Crystal record: Pd2CuSn (Pmmn)

Pd2CuSn was derived from Pd2CuSn (Pmma) by relaxing it anew from a structure of space group Pmmn.

Method
VASP relaxed the cell in r2SCAN, with PBE PAW potentials (Cu, Pd, Sn_d), a 500 eV cutoff, Gaussian smearing of 0.1 eV. A copy was also relaxed with PBEsol (Quantum ESPRESSO).

Computing times, on virtual CPUs of a shared Intel Xeon server
Method | k-points | One run
r2SCAN (VASP) | 9×7×9 | not given
r2SCAN (GPAW) | 9×7×9 | 8.6 min on 8 CPUs
PBEsol (Quantum ESPRESSO) | 9×7×9 | not given
MS0 (VASP) | 9×7×9 | not given
One run is the wall time to compute the 8-atom cell from scratch, at fixed geometry with those k-points, plus any analysis of its bands, orbitals and charges, which differs between methods.

A machine-learned potential finds that this structure, once disturbed, distorts and gains at least 7 meV per atom. The density of states is a broadened average over interpolated bands, and can be 20% or more from the value at the Fermi level itself.

Properties
Property | Method and value
Formation energy (eV/atom) | r2SCAN gives −0.389, PBEsol gives −0.429
Volume per atom (Å³) | r2SCAN gives 15.40, PBEsol gives 15.07
Density of states at E_F (states/eV per atom) | r2SCAN gives 0.39, PBEsol gives 0.39

It has no band gap in r2SCAN. The machine-learned potential PET-MAD-S 1.6 has no result, as it relaxes the crystal to another structure.

Experiment
A sample of this composition has been made, with a cell that fits Pmmm (Evstigneeva and Genkin, 1983).

Structure
The crystal is orthorhombic (Pmmn). Its primitive cell in JSON:
{"lattice_angstrom": [[4.5779, 0.0, 0.0], [0.0, 5.749, 0.0], [0.0, 0.0, 4.6818]], "species": ["Cu", "Cu", "Pd", "Pd", "Pd", "Pd", "Sn", "Sn"], "fractional": [[0.5, 0.5, 0.7079], [0.0, 0.0, 0.2921], [0.5, 0.2501, 0.2033], [0.0, 0.2499, 0.7967], [0.5, 0.7499, 0.2033], [0.0, 0.7501, 0.7967], [0.5, 0.0, 0.7012], [0.0, 0.5, 0.2988]]}